Relaxed structures: GaNbO4

Films of GaNbO4 were cut with (010) or (110) faces. Each has the bulk's composition, and bare surfaces. Indices refer to the conventional cell of the ordered crystal (Pnc2). The in-plane lattice was held at the bulk's, and all atoms relaxed.

The (110) surface of GaNbO4 (Pnc2), 8.5 Å film, relaxed in HSE06 (VASP):
30
Lattice="6.759 0 0 0 5.578 0 0 0 20.367" pbc="T T F"
O 5.26 2.244 5.526
O 2.551 1.572 6.519
O 0.244 4.237 6.688
Nb 4.335 2.155 6.936
Ga 1.614 3.074 6.91
O 3.189 3.995 7.186
O 4.946 0.375 7.882
O 5.292 3.074 8.366
Nb 6.421 4.781 8.357
Ga 3.141 5.295 8.569
O 1.252 0.193 8.775
O 1.087 3.01 8.759
O 3.285 1.495 9.69
O 3.473 4.335 10.111
Nb 1.414 1.89 10.184
Ga 4.793 2.748 10.184
O 6.113 4.335 10.256
O 6.301 1.495 10.677
O 1.575 0.193 11.592
O 1.74 3.01 11.608
Ga 6.445 5.295 11.798
O 4.294 3.074 12.001
Nb 3.165 4.781 12.01
O 4.64 0.375 12.485
O 6.397 3.995 13.181
Nb 5.251 2.155 13.431
Ga 1.214 3.074 13.457
O 2.583 4.237 13.679
O 0.277 1.572 13.848
O 4.326 2.244 14.841

The (110) surface of GaNbO4 (Pnc2), 8.5 Å film, relaxed in PBEsol (Quantum ESPRESSO):
30
Lattice="6.7725 0 0 0 5.565 0 0 0 20.367" pbc="T T F"
O 5.275 2.248 5.523
O 2.54 1.553 6.489
O 0.24 4.237 6.664
Nb 4.331 2.14 6.938
Ga 1.606 3.058 6.899
O 3.194 3.983 7.171
O 4.948 0.374 7.869
O 5.304 3.069 8.357
Nb 6.438 4.773 8.355
Ga 3.15 5.282 8.562
O 1.265 0.205 8.772
O 1.081 3.023 8.754
O 3.297 1.485 9.693
O 3.479 4.312 10.108
Nb 1.416 1.889 10.184
Ga 4.803 2.74 10.184
O 6.126 4.312 10.259
O 6.308 1.485 10.674
O 1.568 0.205 11.595
O 1.752 3.023 11.613
Ga 6.455 5.282 11.805
O 4.301 3.069 12.01
Nb 3.167 4.773 12.012
O 4.657 0.374 12.498
O 6.411 3.983 13.196
Nb 5.274 2.14 13.429
Ga 1.227 3.058 13.468
O 2.593 4.237 13.703
O 0.293 1.553 13.878
O 4.33 2.248 14.844

The (110) surface of GaNbO4 (Pnc2), 8.5 Å film, relaxed in r2SCAN (VASP):
30
Lattice="6.7787 0 0 0 5.5846 0 0 0 20.367" pbc="T T F"
O 5.292 2.25 5.515
O 2.551 1.559 6.508
O 0.244 4.252 6.67
Nb 4.347 2.158 6.927
Ga 1.612 3.07 6.899
O 3.195 4 7.171
O 4.95 0.374 7.878
O 5.311 3.076 8.361
Nb 6.443 4.793 8.357
Ga 3.155 5.309 8.559
O 1.093 3.022 8.749
O 1.267 0.199 8.771
O 3.304 1.491 9.696
O 3.481 4.327 10.101
Nb 1.418 1.897 10.184
Ga 4.807 2.75 10.184
O 6.133 4.327 10.266
O 6.31 1.491 10.671
O 1.568 0.199 11.596
O 1.742 3.022 11.619
Ga 6.459 5.309 11.808
O 4.303 3.076 12.006
Nb 3.171 4.793 12.01
O 4.664 0.374 12.489
O 6.419 4 13.196
Nb 5.267 2.158 13.44
Ga 1.224 3.07 13.468
O 2.591 4.252 13.697
O 0.284 1.559 13.859
O 4.322 2.25 14.852
